Relaxed structures: Cs2AgInCl6

One point defect at a time was put into Cs2AgInCl6: Cs vacancy; Ag-on-Cs antisite. The perfect cell has 30 atoms. Its lattice was held, and the atoms relaxed.

A neutral Cs vacancy in Cs2AgInCl6 (Fm-3m), 30-atom cell, spin-polarized, relaxed in PBE (VASP):
{"group": "I-4m2", "cell": {"a": 7.533, "c": 31.962}, "sites": [["Ag", "2a", 0, 0, 0], ["Ag", "4e", 0, 0, 0.3302], ["Cl", "4e", 0, 0, 0.0856], ["Cl", "4e", 0, 0, 0.2457], ["Cl", "4e", 0, 0, 0.4207], ["Cl", "8g", 0.2432, 0.2432, 0.5], ["Cl", "16j", 0.2398, 0.2481, 0.1639], ["Cs", "2c", 0, 0.5, 0.25], ["Cs", "4f", 0, 0.5, 0.0837], ["Cs", "4f", 0, 0.5, 0.5865], ["In", "2b", 0, 0, 0.5], ["In", "4e", 0, 0, 0.1675]]}

A neutral Ag-on-Cs antisite in Cs2AgInCl6 (Fm-3m), 30-atom cell, relaxed in PBE (VASP):
30
Lattice="5.3269 0 5.3269 5.3269 0 -5.3269 0 15.9808 5.3269" pbc="T T T"
Cl 5.247 0.026 -2.751
Cl 5.418 5.347 -2.53
Cl 2.707 5.274 -0.186
Ag 5.303 10.678 -0.069
Cl 2.481 0.006 0.011
Ag 5.245 0.006 0.011
Cl 8.009 0.006 0.011
In 10.573 0.006 0.011
In 5.255 5.304 0.01
Cl 5.239 13.411 0.031
Cl 5.253 2.736 0.075
Cl 5.175 7.915 0.15
Cl 7.774 5.304 0.268
Cl 4.988 5.364 2.619
Cs 7.932 2.626 2.69
Cs 2.558 2.681 2.691
Ag 4.455 7.997 2.675
Cs 8.219 7.997 2.675
Cl 4.988 10.63 2.731
Cs 2.558 13.313 2.659
Cs 7.932 13.367 2.66
Cl 7.774 10.69 5.082
Cl 5.175 8.078 5.2
Cl 5.239 2.582 5.318
In 5.255 10.69 5.34
Cl 5.253 13.258 5.274
Ag 5.303 5.316 5.419
Cl 2.707 10.72 5.536
Cl 5.418 10.646 7.879
Cl 5.247 15.968 8.101
